Relaxed structures from a DFT study of Au on Y's site in Y2O3 (Ia-3)

They can include metastable forms and reference structures, such as a clean host or a free molecule. Learned potentials proposed many of the starting structures, and made any amorphous part.

A periodic cell (AuO48Y31, charge -1, atomic moments summing to 0.9 μB), relaxed in r2SCAN:
80
Lattice="0 0 -10.6087 0 10.6087 0 10.6087 0 0" pbc="T T T"
Y 5.264 0.018 -10.567
Y 5.288 5.322 -10.606
O 3.983 1.547 -9.808
O 6.789 3.942 -9.588
O 1.469 6.698 -9.576
O 9.105 9.231 -9.582
O 9.557 1.504 -9.253
O 1.026 3.822 -9.243
O 6.351 6.812 -9.223
O 4.238 8.994 -9.243
O 1.29 9.617 -9.208
O 6.703 1.032 -9.112
O 3.906 4.316 -9.122
O 9.229 6.355 -9.128
Y 5.255 2.619 -8.328
Y 10.589 7.953 -8.304
Y 8.308 0 -7.971
Y 2.29 5.308 -7.971
Y 7.607 5.301 -7.967
Au 2.612 9.839 -7.676
Y 0.029 2.616 -7.634
Y 5.308 7.961 -7.587
O 1.377 0.98 -6.783
O 9.253 4.244 -6.83
O 3.904 6.361 -6.798
O 6.698 9.569 -6.81
O 6.392 3.86 -6.707
O 1.009 6.767 -6.69
O 9.553 9.099 -6.687
O 4.445 1.712 -6.53
O 9.123 1.371 -6.361
O 1.5 3.896 -6.367
O 6.786 6.688 -6.347
O 3.902 9.223 -6.165
Y 2.697 2.273 -5.353
Y 5.341 0.093 -5.346
Y 7.951 3.001 -5.334
Y 5.288 5.279 -5.328
Y 10.603 5.277 -5.321
Y 2.621 7.593 -5.301
Y 7.942 8.304 -5.303
Y 0.011 10.584 -5.312
O 3.796 3.928 -4.26
O 9.106 6.67 -4.275
O 6.833 1.403 -4.238
O 1.482 9.213 -4.25
O 1.035 1.48 -3.94
O 9.548 3.812 -3.945
O 4.252 6.792 -3.937
O 6.35 9.132 -3.933
O 3.933 1.043 -3.788
O 6.671 4.268 -3.827
O 1.363 6.34 -3.827
O 9.223 9.551 -3.809
Y 5.3 2.657 -2.99
Y 10.593 7.949 -3.006
Y 2.304 0.009 -2.664
Y 2.994 5.306 -2.665
Y 8.283 5.303 -2.665
Y 7.596 0 -2.65
Y 10.604 2.659 -2.337
Y 5.293 7.976 -2.324
O 9.214 1.066 -1.518
O 1.356 4.281 -1.524
O 6.669 6.355 -1.505
O 3.908 9.56 -1.49
O 6.348 1.486 -1.382
O 4.264 3.856 -1.402
O 9.548 6.796 -1.39
O 1.016 9.122 -1.397
O 1.468 1.396 -1.075
O 9.103 3.932 -1.06
O 3.792 6.697 -1.059
O 6.792 9.223 -1.054
Y 10.577 0.035 -0.048
Y 7.929 2.317 -0.009
Y 2.664 3.005 -0.016
Y 10.596 5.301 -0.013
Y 7.941 7.617 -0.011
Y 2.627 8.301 -0.03

A periodic cell (AuO48Y31, charge +1, atomic moments summing to 0.9 μB), relaxed in r2SCAN:
80
Lattice="0 0 -10.6087 0 10.6087 0 10.6087 0 0" pbc="T T T"
Y 7.958 7.631 -10.604
Y 2.659 8.328 -10.599
O 3.853 1.462 -9.717
O 6.781 3.937 -9.569
O 1.485 6.723 -9.556
O 9.182 9.242 -9.564
O 9.566 1.509 -9.241
O 1.024 3.842 -9.242
O 6.299 6.854 -9.234
O 6.704 1.053 -9.121
O 3.914 4.272 -9.127
O 9.211 6.362 -9.097
O 4.165 9.323 -9.07
O 1.467 9.636 -9.026
Y 5.293 2.644 -8.351
Y -0.001 7.94 -8.273
Au 2.903 0.001 -7.96
Y 8.323 0 -7.959
Y 2.302 5.304 -7.959
Y 7.591 5.305 -7.959
Y 0 2.669 -7.645
Y 5.293 7.965 -7.566
O 1.468 0.974 -6.892
O 4.166 1.286 -6.847
O 9.211 4.247 -6.82
O 3.914 6.336 -6.792
O 6.704 9.557 -6.796
O 6.299 3.755 -6.683
O 1.024 6.767 -6.676
O 9.566 9.1 -6.677
O 9.183 1.367 -6.354
O 1.485 3.886 -6.361
O 6.781 6.672 -6.349
O 3.854 9.146 -6.201
Y 2.659 2.281 -5.319
Y 7.958 2.978 -5.314
Y 5.294 5.29 -5.304
Y 10.596 5.284 -5.299
Y 2.624 7.572 -5.28
Y 7.964 8.282 -5.301
Y 0.013 10.554 -5.302
Y 5.331 10.572 -5.303
O 6.803 1.37 -4.272
O 3.8 3.9 -4.286
O 9.119 6.676 -4.254
O 1.489 9.213 -4.222
O 1.059 1.49 -3.983
O 9.547 3.802 -3.939
O 4.257 6.775 -3.913
O 6.358 9.109 -3.925
O 3.939 1.044 -3.85
O 6.678 4.251 -3.822
O 1.357 6.329 -3.799
O 9.245 9.564 -3.819
Y 5.307 2.655 -3.002
Y 10.606 7.946 -2.973
Y 2.329 0 -2.655
Y 7.623 0 -2.655
Y 2.995 5.304 -2.655
Y 8.285 5.304 -2.655
Y 10.607 2.664 -2.337
Y 5.307 7.954 -2.308
O 9.245 1.045 -1.49
O 1.357 4.28 -1.51
O 6.678 6.358 -1.487
O 3.939 9.565 -1.459
O 6.358 1.5 -1.383
O 4.257 3.834 -1.396
O 9.547 6.807 -1.37
O 1.06 9.118 -1.327
O 1.489 1.396 -1.087
O 9.119 3.932 -1.055
O 3.8 6.709 -1.024
O 6.803 9.24 -1.038
Y 5.331 0.036 -0.006
Y 0.012 0.054 -0.008
Y 7.964 2.327 -0.008
Y 2.624 3.037 -0.03
Y 5.294 5.319 -0.005
Y 10.595 5.325 -0.009

A periodic cell (AuO48Y31, charge +3, atomic moments summing to 0.9 μB), relaxed in r2SCAN:
80
Lattice="0 0 -10.6087 0 10.6087 0 10.6087 0 0" pbc="T T T"
O 6.788 3.935 -9.564
O 3.818 1.312 -9.505
O 1.471 6.82 -9.508
O 9.216 9.229 -9.549
O 9.518 1.542 -9.281
O 1.048 3.869 -9.258
O 6.33 6.829 -9.239
O 4.122 9.079 -9.227
O 6.686 1.037 -9.122
O 3.927 4.252 -9.125
O 9.213 6.329 -9.098
O 0.977 10.151 -8.47
Y 5.338 2.695 -8.319
Y 10.515 7.855 -8.199
Au 3.805 0 -7.955
Y 8.32 0.001 -7.955
Y 2.32 5.306 -7.956
Y 7.59 5.303 -7.957
Y 10.512 2.754 -7.715
Y 5.336 7.912 -7.592
O 0.994 0.46 -7.442
O 9.214 4.281 -6.812
O 3.927 6.356 -6.784
O 6.686 9.569 -6.792
O 4.122 1.53 -6.684
O 6.33 3.779 -6.673
O 1.047 6.742 -6.654
O 9.518 9.066 -6.631
O 9.221 1.38 -6.362
O 1.47 3.788 -6.407
O 3.818 9.296 -6.404
O 6.79 6.673 -6.349
Y 5.36 0.004 -5.254
Y 7.976 2.992 -5.3
Y 0.01 5.275 -5.281
Y 5.32 5.31 -5.293
Y 2.642 7.611 -5.302
Y 7.943 8.261 -5.28
Y 2.697 2.384 -5.202
Y 10.537 10.515 -5.225
O 6.827 1.373 -4.272
O 9.148 6.669 -4.253
O 3.818 3.932 -4.25
O 1.501 9.224 -4.236
O 1.057 1.478 -4.024
O 9.575 3.802 -3.931
O 4.268 6.813 -3.937
O 6.343 9.132 -3.925
O 3.955 1.062 -3.798
O 6.698 4.257 -3.817
O 1.402 6.34 -3.813
O 9.235 9.54 -3.777
Y 5.338 2.666 -2.975
Y 0.016 7.927 -2.97
Y 2.336 0.001 -2.651
Y 7.618 0 -2.652
Y 3.013 5.304 -2.651
Y 8.305 5.304 -2.651
Y 0.016 2.681 -2.334
Y 5.339 7.943 -2.328
O 9.234 1.069 -1.526
O 1.402 4.269 -1.488
O 6.697 6.351 -1.487
O 3.955 9.547 -1.506
O 6.343 1.477 -1.379
O 4.268 3.797 -1.365
O 9.574 6.807 -1.373
O 1.057 9.129 -1.28
O 1.5 1.385 -1.066
O 3.818 6.678 -1.052
O 9.148 3.939 -1.05
O 6.826 9.236 -1.031
Y 10.537 0.091 -0.079
Y 2.697 8.227 -0.1
Y 5.358 10.605 -0.05
Y 7.942 2.348 -0.022
Y 2.642 2.998 0
Y 0.007 5.334 -0.021
Y 5.32 5.298 -0.009
Y 7.976 7.616 -0.005

A periodic cell (AuO48Y31, charge -1, atomic moments summing to 1 μB), relaxed in r2SCAN:
80
Lattice="0 0 -10.6087 0 10.6087 0 10.6087 0 0" pbc="T T T"
Y 5.309 0.01 -10.582
Y 5.289 5.323 -10.602
Y 7.946 7.618 -10.603
Y 2.656 8.331 -10.585
O 4.047 1.597 -9.914
O 6.787 3.931 -9.578
O 1.481 6.693 -9.571
O 9.123 9.232 -9.572
O 9.57 1.504 -9.24
O 1.02 3.827 -9.238
O 6.33 6.819 -9.227
O 4.207 9.178 -9.161
O 6.721 1.036 -9.11
O 3.904 4.302 -9.12
O 9.216 6.344 -9.113
O 1.336 9.554 -9.124
Y 5.265 2.614 -8.363
Y 10.605 7.95 -8.29
Au 2.816 -0.001 -7.96
Y 8.319 0 -7.959
Y 2.29 5.304 -7.959
Y 7.582 5.304 -7.959
Y 10.606 2.659 -7.628
Y 5.266 7.995 -7.554
O 1.337 1.055 -6.796
O 4.208 1.432 -6.755
O 9.216 4.265 -6.805
O 3.904 6.308 -6.798
O 6.721 9.573 -6.807
O 6.33 3.79 -6.69
O 1.02 6.782 -6.68
O 9.57 9.104 -6.677
O 9.124 1.377 -6.346
O 1.481 3.916 -6.347
O 6.788 6.678 -6.341
O 4.047 9.014 -6.004
Y 2.657 2.278 -5.333
Y 7.946 2.991 -5.315
Y 5.289 5.286 -5.316
Y 10.6 5.298 -5.303
Y 2.657 7.583 -5.281
Y 7.952 8.3 -5.302
Y 0.012 10.581 -5.309
Y 5.31 10.599 -5.335
O 6.813 1.388 -4.253
O 3.801 3.905 -4.282
O 9.109 6.679 -4.256
O 1.485 9.219 -4.242
O 1.047 1.488 -3.942
O 9.553 3.807 -3.933
O 4.267 6.744 -3.895
O 6.385 9.117 -3.912
O 3.931 1.052 -3.822
O 6.678 4.259 -3.816
O 1.356 6.334 -3.793
O 9.242 9.561 -3.812
Y 5.306 2.647 -2.99
Y 10.607 7.957 -2.988
Y 2.321 0.001 -2.655
Y 7.616 0 -2.654
Y 3.002 5.304 -2.655
Y 8.29 5.304 -2.655
Y -0.001 2.653 -2.322
Y 5.306 7.962 -2.319
O 9.242 1.048 -1.497
O 1.356 4.276 -1.516
O 6.678 6.35 -1.494
O 3.931 9.557 -1.486
O 6.386 1.492 -1.397
O 4.268 3.865 -1.414
O 9.553 6.802 -1.376
O 1.048 9.121 -1.368
O 1.485 1.39 -1.067
O 9.109 3.929 -1.053
O 6.812 9.221 -1.055
O 3.801 6.705 -1.028
Y 0.011 0.027 0
Y 7.952 2.309 -0.006
Y 2.657 3.026 -0.028
Y 10.599 5.311 -0.005

A periodic cell (AuO48Y31, charge -1, atomic moments summing to 1 μB), relaxed in r2SCAN:
80
Lattice="0 0 -10.6087 0 10.6087 0 10.6087 0 0" pbc="T T T"
Y 0.007 0.042 -10.582
Y 5.298 0.008 -10.563
Y 7.939 2.317 -10.595
Y 5.282 5.335 -10.58
Y 10.593 5.324 -10.589
Y 7.941 7.627 -10.575
Y 2.66 8.336 -10.565
O 4.021 1.585 -9.876
O 6.773 3.936 -9.556
O 1.475 6.711 -9.545
O 9.128 9.241 -9.545
O 9.556 1.516 -9.218
O 1.01 3.841 -9.213
O 6.335 6.812 -9.202
O 4.261 9.114 -9.203
O 6.709 1.044 -9.09
O 3.894 4.308 -9.102
O 9.216 6.356 -9.082
O 1.36 9.588 -9.082
Y 5.254 2.622 -8.345
Y 10.606 7.968 -8.264
Y 8.307 0.009 -7.935
Au 2.792 0.072 -7.948
Y 2.28 5.315 -7.934
Y 7.572 5.312 -7.939
Y 10.584 2.678 -7.606
Y 5.255 8.002 -7.543
O 4.167 1.428 -6.754
O 9.2 4.276 -6.775
O 3.894 6.314 -6.774
O 6.709 9.579 -6.785
O 1.291 1.087 -6.749
O 6.311 3.791 -6.668
O 1.011 6.793 -6.656
O 9.56 9.115 -6.651
O 9.098 1.387 -6.323
O 1.466 3.934 -6.323
O 6.78 6.681 -6.317
O 4.017 9.034 -6.015
Y 2.632 2.291 -5.304
Y 7.93 3.001 -5.289
Y 5.277 5.296 -5.295
Y 10.587 5.311 -5.278
Y 2.648 7.596 -5.261
Y 7.939 8.305 -5.281
Y 5.295 10.6 -5.311
Y 10.595 10.597 -5.276
O 3.788 3.915 -4.258
O 6.795 1.396 -4.234
O 9.098 6.689 -4.229
O 1.468 9.232 -4.218
O 1.031 1.499 -3.91
O 9.54 3.818 -3.906
O 4.258 6.758 -3.875
O 6.367 9.128 -3.896
O 3.914 1.062 -3.81
O 6.664 4.268 -3.789
O 1.344 6.344 -3.768
O 9.225 9.568 -3.786
Y 5.292 2.654 -2.97
Y 10.596 7.967 -2.96
Y 2.307 0.01 -2.63
Y 7.605 0.011 -2.631
Y 2.99 5.313 -2.633
Y 8.278 5.314 -2.628
Y 10.596 2.666 -2.293
Y 5.299 7.971 -2.297
O 9.234 1.056 -1.471
O 1.349 4.285 -1.49
O 6.67 6.361 -1.468
O 3.923 9.57 -1.479
O 6.373 1.502 -1.377
O 4.257 3.869 -1.389
O 9.543 6.811 -1.349
O 1.036 9.136 -1.341
O 1.473 1.401 -1.043
O 9.1 3.942 -1.025
O 3.792 6.711 -1.015
O 6.811 9.23 -1.037
Y 2.649 3.033 -0.001

A periodic cell (AuO96Y63), relaxed in r2SCAN:
160
Lattice="-10.6087 -10.6087 0 -10.6087 0 -10.6087 0 -10.6087 -10.6087" pbc="T T T"
O -12.074 -11.985 -20.166
O -14.867 -14.421 -19.837
O -17.305 -16.909 -19.722
Y -13.629 -15.94 -18.57
Y -12.923 -10.609 -18.565
Y -10.629 -7.928 -18.256
Y -15.925 -13.269 -18.224
O -17.121 -19.959 -17.49
O -9.23 -9.617 -17.499
O -17.308 -14.864 -17.4
O -14.543 -11.661 -17.413
O -14.933 -17.469 -17.29
O -11.68 -12.119 -17.288
O -19.735 -17.322 -16.972
O -14.435 -14.559 -16.961
O -12.074 -9.232 -16.964
Y -7.958 -8.335 -15.953
Y -13.278 -18.234 -15.916
Y -15.935 -15.927 -15.925
Y -10.626 -15.928 -15.904
Y -18.57 -13.601 -15.907
Y -13.287 -12.935 -15.912
Y -10.622 -10.657 -15.918
Y -10.607 -5.306 -15.913
O -14.414 -19.835 -14.854
O -17.432 -17.315 -14.899
O -12.122 -14.543 -14.87
O -9.141 -12.006 -14.876
O -14.418 -9.236 -14.887
O -9.561 -9.121 -14.595
O -11.679 -17.414 -14.534
O -16.962 -14.43 -14.527
O -14.885 -12.107 -14.537
O -6.682 -9.55 -14.473
O -11.647 -6.8 -14.544
O -14.556 -16.955 -14.427
O -19.839 -14.871 -14.416
O -9.261 -14.89 -14.4
O -11.995 -11.661 -14.437
Y -15.919 -18.568 -13.612
Y -10.622 -13.273 -13.603
Y -18.221 -15.913 -13.261
Y -12.943 -15.913 -13.261
Y -13.602 -10.612 -13.268
Y -8.29 -10.626 -13.296
Y -2.994 -10.606 -13.254
Y -12.912 -5.304 -13.261
Y -10.623 -18.554 -12.919
Y -15.919 -13.259 -12.91
Y -5.3 -13.263 -12.925
Y -10.598 -7.96 -12.937
O -11.995 -20.165 -12.084
O -9.261 -16.937 -12.122
O -14.556 -14.873 -12.095
O -6.677 -11.641 -12.118
O -11.966 -9.569 -12.122
O -9.231 -6.346 -12.105
O -11.679 -14.412 -11.988
O -9.56 -12.104 -12.002
O -17.291 -11.669 -12.048
O -14.823 -9.116 -12.01
O -4.276 -9.111 -11.984
O -6.353 -6.789 -11.995
O -11.647 -3.809 -11.978
O -20.169 -12.097 -11.927
O -12.122 -17.283 -11.653
O -14.413 -11.992 -11.668
O -9.096 -9.235 -11.694
O -12.086 -6.684 -11.661
O -17.432 -14.512 -11.623
O -6.798 -14.52 -11.646
O -3.808 -11.982 -11.635
Y -10.623 -21.169 -10.603
Y -7.956 -18.176 -10.639
Y -10.626 -15.898 -10.618
Y -5.31 -15.904 -10.616
Y -13.278 -13.593 -10.606
Y -18.567 -12.883 -10.569
Y -7.957 -12.912 -10.617
Y -15.896 -10.564 -10.598
Y -10.595 -10.607 -10.625
Y -5.309 -10.608 -10.606
Y -13.24 -8.303 -10.618
Y -2.678 -8.283 -10.61
Y -7.961 -7.616 -10.614
Y -10.607 -5.303 -10.608
Y -5.327 -5.291 -10.597
Y -13.258 -2.995 -10.603
O -17.178 -9.008 -9.913
O -9.129 -14.523 -9.573
O -12.089 -11.985 -9.577
O -6.806 -9.231 -9.565
O -14.428 -6.694 -9.581
O -3.826 -6.659 -9.561
O -9.126 -3.896 -9.55
O -9.593 -17.38 -9.238
O -14.933 -14.357 -9.232
O -6.35 -12.102 -9.233
O -11.624 -9.114 -9.241
O -1.072 -9.098 -9.234
O -9.57 -6.797 -9.234
O -12.011 -14.858 -9.114
O -9.228 -11.647 -9.123
O -14.486 -9.576 -9.116
O -3.934 -9.557 -9.109
O -6.699 -6.354 -9.121
O -11.997 -4.275 -9.102
O -17.122 -11.866 -9.032
O -9.229 -0.993 -9.023
Y -15.944 -7.998 -8.388
Y -10.609 -13.256 -8.305
Y -5.317 -7.949 -8.298
Y -10.629 -2.681 -8.265
Y -8.314 -15.903 -7.965
Au -18.441 -10.608 -7.956
Y -12.884 -10.609 -7.956
Y -7.617 -10.609 -7.956
Y -3.021 -5.277 -7.951
Y -8.314 -5.315 -7.949
Y -10.608 -7.962 -7.608
Y -5.336 -2.612 -7.526
O -14.486 -11.643 -6.797
O -9.229 -9.571 -6.79
O -12.01 -6.359 -6.799
O -1.388 -6.334 -6.811
O -6.697 -4.308 -6.8
O -9.57 -14.421 -6.678
O -11.624 -12.104 -6.671
O -6.35 -9.116 -6.68
O -4.258 -6.797 -6.685
O -9.593 -3.837 -6.675
O -6.805 -11.987 -6.348
O -12.089 -9.233 -6.336
O -9.129 -6.694 -6.34
O -3.82 -3.915 -6.332
O -6.572 -1.599 -6.004
Y -13.24 -12.915 -5.296
Y -10.595 -10.611 -5.288
Y -5.309 -10.61 -5.307
Y -7.957 -8.305 -5.295
Y -2.649 -7.614 -5.31
Y -5.31 -5.314 -5.297
Y -7.956 -3.042 -5.274
Y -5.287 -0.046 -5.315
O -6.798 -6.698 -4.267
O -1.478 -3.925 -4.252
O -9.096 -11.983 -4.219
O -9.56 -9.114 -3.911
O -6.34 -3.864 -3.889
O -4.215 -1.493 -3.903
O -11.967 -11.649 -3.79
O -6.676 -9.577 -3.795
O -3.915 -6.355 -3.811
Y -10.598 -13.258 -2.976
Y -5.299 -7.954 -2.987
Y -7.615 -5.304 -2.652
Y -8.29 -10.592 -2.617
O -3.915 -4.253 -1.493
O -6.34 -6.744 -1.415
O -9.142 -9.211 -1.037

A periodic cell (AuO96Y63, charge +2), relaxed in r2SCAN:
160
Lattice="-10.6087 -10.6087 0 -10.6087 0 -10.6087 0 -10.6087 -10.6087" pbc="T T T"
O -11.994 -11.98 -20.165
O -14.855 -14.42 -19.841
O -17.3 -16.978 -19.739
Y -13.605 -15.914 -18.568
Y -12.887 -10.608 -18.565
Y -10.585 -7.931 -18.254
Y -15.908 -13.259 -18.226
O -9.022 -9.637 -17.526
O -16.956 -19.937 -17.436
O -17.29 -14.871 -17.411
O -14.513 -11.654 -17.413
O -14.934 -17.462 -17.293
O -11.633 -12.115 -17.29
O -19.711 -17.327 -16.971
O -14.418 -14.554 -16.956
O -11.994 -9.237 -16.965
Y -13.273 -18.241 -15.917
Y -21.206 -15.915 -15.913
Y -15.921 -15.907 -15.911
Y -10.636 -15.942 -15.906
Y -18.564 -13.601 -15.914
Y -13.262 -12.927 -15.917
Y -10.577 -10.672 -15.916
Y -7.936 -8.311 -15.911
O -14.446 -19.872 -14.887
O -17.409 -17.31 -14.883
O -12.11 -14.539 -14.863
O -14.4 -9.231 -14.883
O -9.111 -12.01 -14.844
O -9.543 -9.113 -14.602
O -11.68 -17.423 -14.539
O -16.956 -14.425 -14.531
O -14.855 -12.101 -14.531
O -6.678 -9.571 -14.463
O -11.642 -6.798 -14.545
O -14.547 -16.972 -14.423
O -19.834 -14.873 -14.42
O -9.247 -14.887 -14.416
O -11.966 -11.641 -14.441
Y -15.911 -18.569 -13.597
Y -10.619 -13.271 -13.588
Y -18.221 -15.913 -13.261
Y -12.936 -15.913 -13.261
Y -13.59 -10.598 -13.279
Y -8.293 -10.62 -13.253
Y -12.907 -5.304 -13.261
Y -2.981 -10.619 -13.242
Y -10.619 -18.555 -12.934
Y -15.911 -13.257 -12.925
Y -5.3 -13.27 -12.899
Y -10.597 -7.953 -12.933
O -11.966 -20.184 -12.081
O -9.247 -16.939 -12.106
O -14.547 -14.854 -12.099
O -17.286 -11.646 -12.059
O -6.671 -11.645 -12.107
O -11.982 -9.557 -12.113
O -9.226 -6.345 -12.101
O -11.68 -14.403 -11.984
O -9.565 -12.098 -11.986
O -14.872 -9.097 -11.991
O -4.246 -9.116 -11.991
O -6.347 -6.793 -11.991
O -11.642 -3.81 -11.977
O -20.151 -12.104 -11.921
O -12.11 -17.287 -11.659
O -6.794 -14.538 -11.651
O -9.111 -9.228 -11.676
O -12.083 -6.68 -11.655
O -17.408 -14.516 -11.638
O -14.446 -11.954 -11.634
O -3.791 -11.986 -11.639
Y -15.889 -10.563 -10.655
Y -10.577 -21.154 -10.606
Y -8.018 -18.175 -10.629
Y -10.636 -15.884 -10.616
Y -13.273 -13.585 -10.604
Y -18.545 -12.906 -10.61
Y -7.958 -12.912 -10.606
Y -10.607 -10.604 -10.609
Y -5.296 -10.608 -10.599
Y -13.238 -8.287 -10.618
Y -2.653 -8.29 -10.605
Y -7.955 -7.616 -10.608
Y -10.597 -5.302 -10.608
Y -5.311 -5.31 -10.611
Y -13.235 -2.988 -10.6
O -9.126 -14.525 -9.569
O -12.113 -11.973 -9.567
O -6.789 -9.229 -9.567
O -14.428 -6.688 -9.563
O -3.809 -6.663 -9.566
O -9.102 -3.891 -9.551
O -17.648 -9.279 -9.48
O -9.589 -17.368 -9.244
O -14.934 -14.364 -9.229
O -6.344 -12.103 -9.232
O -11.67 -9.118 -9.227
O -1.024 -9.102 -9.231
O -9.565 -6.795 -9.227
O -12.016 -14.848 -9.119
O -16.956 -11.889 -9.086
O -9.232 -11.646 -9.117
O -3.904 -9.563 -9.108
O -14.571 -9.548 -9.136
O -6.681 -6.346 -9.111
O -11.971 -4.254 -9.088
O -9.022 -0.972 -8.997
Y -10.615 -13.25 -8.302
Y -5.299 -7.959 -8.296
Y -15.908 -7.932 -8.331
Y -10.585 -2.677 -8.267
Y -8.301 -15.895 -7.964
Au -18.143 -10.609 -7.957
Y -12.937 -10.609 -7.957
Y -7.61 -10.609 -7.957
Y -2.996 -5.303 -7.954
Y -8.301 -5.323 -7.949
Y -10.615 -7.967 -7.611
Y -5.299 -2.676 -7.583
O -14.571 -11.669 -6.777
O -9.233 -9.571 -6.796
O -12.016 -6.369 -6.794
O -1.362 -6.353 -6.825
O -6.691 -4.239 -6.782
O -9.564 -14.423 -6.686
O -11.67 -12.099 -6.686
O -6.344 -9.114 -6.681
O -4.247 -6.797 -6.681
O -9.588 -3.85 -6.669
O -3.819 -3.92 -6.35
O -7.039 -1.329 -6.434
O -6.789 -11.988 -6.347
O -12.113 -9.245 -6.346
O -9.125 -6.692 -6.344
Y -13.238 -12.93 -5.295
Y -10.607 -10.613 -5.304
Y -5.296 -10.61 -5.315
Y -7.958 -8.305 -5.307
Y -2.627 -7.62 -5.313
Y -5.298 -5.312 -5.296
Y -8.017 -3.042 -5.285
Y -5.28 -0.046 -5.258
O -6.794 -6.679 -4.262
O -1.474 -3.928 -4.259
O -9.111 -11.989 -4.237
O -9.565 -9.119 -3.928
O -6.357 -3.794 -3.931
O -4.264 -1.511 -3.922
O -11.982 -11.66 -3.799
O -6.671 -9.572 -3.807
O -3.911 -6.346 -3.82
Y -10.597 -13.264 -2.98
Y -5.3 -7.947 -3.014
Y -8.293 -10.598 -2.66
Y -7.612 -5.304 -2.652
O -3.912 -4.262 -1.484
O -6.357 -6.815 -1.373
O -9.111 -9.207 -1.07
Y -5.298 -5.297 -0.008

A periodic cell (AuO96Y63, charge -2), relaxed in r2SCAN:
160
Lattice="-10.6087 -10.6087 0 -10.6087 0 -10.6087 0 -10.6087 -10.6087" pbc="T T T"
O -12.109 -11.989 -20.185
O -14.867 -14.409 -19.845
O -17.295 -16.911 -19.722
Y -13.611 -15.917 -18.574
Y -12.913 -10.609 -18.569
Y -15.908 -13.26 -18.22
Y -10.593 -7.958 -18.22
O -17.294 -14.852 -17.408
O -14.541 -11.645 -17.413
O -14.831 -17.36 -17.314
O -11.672 -12.119 -17.306
O -9.317 -9.433 -17.323
O -16.775 -19.524 -17.138
O -14.422 -14.522 -16.961
O -12.135 -9.241 -16.96
O -19.702 -17.244 -16.95
Y -15.886 -21.137 -15.952
Y -10.553 -10.618 -15.968
Y -7.936 -8.327 -15.979
Y -13.278 -18.213 -15.931
Y -21.202 -15.909 -15.914
Y -15.923 -15.932 -15.936
Y -18.556 -13.6 -15.905
Y -13.26 -12.911 -15.914
Y -15.909 -10.605 -15.911
O -17.41 -17.278 -14.856
O -12.115 -14.542 -14.868
O -14.428 -9.224 -14.885
O -14.381 -19.818 -14.839
O -9.12 -12.019 -14.846
O -11.677 -17.417 -14.533
O -16.943 -14.414 -14.538
O -14.874 -12.096 -14.546
O -9.558 -9.146 -14.511
O -11.639 -6.794 -14.531
O -14.541 -16.944 -14.429
O -19.834 -14.858 -14.412
O -9.247 -14.887 -14.411
O -11.98 -11.658 -14.433
O -6.672 -9.573 -14.394
Y -15.925 -18.561 -13.614
Y -10.623 -13.258 -13.603
Y -18.214 -15.911 -13.267
Y -12.927 -15.912 -13.258
Y -13.583 -10.602 -13.275
Y -8.297 -10.613 -13.276
Y -2.998 -10.606 -13.26
Y -12.91 -5.305 -13.261
Y -10.616 -18.558 -12.917
Y -5.304 -13.253 -12.934
Y -15.906 -13.247 -12.909
Y -10.586 -7.966 -12.928
O -11.995 -20.165 -12.104
O -9.24 -16.947 -12.119
O -14.54 -14.879 -12.088
O -6.68 -11.655 -12.096
O -17.288 -11.644 -12.148
O -11.959 -9.565 -12.106
O -9.221 -6.347 -12.102
O -11.664 -14.42 -11.982
O -20.168 -12.086 -11.988
O -9.566 -12.112 -11.98
O -14.816 -9.104 -12.016
O -4.27 -9.113 -11.983
O -6.335 -6.792 -11.978
O -11.643 -3.807 -11.993
O -17.416 -14.538 -11.667
O -6.794 -14.526 -11.652
O -14.359 -11.995 -11.707
O -12.085 -6.681 -11.656
O -12.109 -17.286 -11.648
O -3.815 -11.986 -11.647
O -9.099 -9.236 -11.64
Y -10.609 -21.195 -10.613
Y -7.935 -18.228 -10.601
Y -10.602 -15.912 -10.611
Y -13.27 -13.603 -10.601
Y -18.506 -12.892 -10.581
Y -7.952 -12.916 -10.611
Y -15.907 -10.61 -10.584
Y -10.601 -10.611 -10.615
Y -5.305 -10.606 -10.614
Y -13.255 -8.301 -10.612
Y -2.659 -8.299 -10.61
Y -7.948 -7.609 -10.616
Y -15.909 -5.31 -10.609
Y -10.599 -5.296 -10.614
Y -5.312 -5.281 -10.589
Y -13.255 -2.998 -10.614
O -17.219 -9.09 -9.806
O -9.116 -14.523 -9.57
O -12.091 -11.991 -9.564
O -6.796 -9.228 -9.563
O -14.408 -6.676 -9.587
O -3.816 -6.692 -9.565
O -9.104 -3.921 -9.572
O -16.688 -12.338 -9.463
O -9.569 -17.388 -9.234
O -14.816 -14.473 -9.2
O -6.345 -12.097 -9.228
O -11.624 -9.117 -9.235
O -1.058 -9.107 -9.237
O -9.561 -6.797 -9.235
O -9.294 -1.025 -9.168
O -11.968 -14.875 -9.107
O -9.223 -11.648 -9.113
O -14.484 -9.572 -9.116
O -3.931 -9.57 -9.116
O -6.684 -6.352 -9.11
O -11.981 -4.264 -9.127
Y -10.604 -13.26 -8.3
Y -15.956 -8.013 -8.325
Y -5.299 -7.955 -8.301
Y -10.605 -2.662 -8.293
Y -8.302 -15.907 -7.959
Y -12.901 -10.608 -7.962
Y -7.609 -10.608 -7.956
Y -8.308 -5.299 -7.957
Y -2.986 -5.311 -7.949
Y -10.605 -7.957 -7.615
Y -5.311 -2.631 -7.631
Au -8.036 -1.032 -7.578
O -14.51 -11.651 -6.81
O -9.228 -9.57 -6.799
O -11.978 -6.35 -6.809
O -1.372 -6.339 -6.774
O -6.69 -4.282 -6.797
O -9.561 -14.396 -6.677
O -11.637 -12.1 -6.676
O -6.347 -9.113 -6.686
O -4.258 -6.802 -6.679
O -9.62 -3.884 -6.678
O -6.798 -11.981 -6.348
O -12.097 -9.227 -6.349
O -9.114 -6.696 -6.348
O -3.805 -3.927 -6.341
O -6.669 -1.448 -6.117
Y -13.263 -12.911 -5.303
Y -10.608 -10.603 -5.3
Y -7.952 -8.299 -5.303
Y -2.639 -7.615 -5.303
Y -10.623 -5.329 -5.293
Y -5.301 -5.298 -5.307
Y -7.994 -3.039 -5.3
O -9.109 -11.975 -4.263
O -6.795 -6.682 -4.269
O -1.486 -3.92 -4.255
O -9.568 -9.101 -3.933
O -6.352 -3.827 -3.92
O -4.238 -1.483 -3.922
O -11.976 -11.644 -3.805
O -6.682 -9.556 -3.815
O -3.92 -6.346 -3.81
Y -10.596 -13.249 -2.991
Y -5.294 -7.957 -2.987
Y -8.3 -10.599 -2.643
Y -7.607 -5.305 -2.647
O -3.923 -4.252 -1.505
O -6.341 -6.766 -1.4
O -9.137 -9.213 -1.059
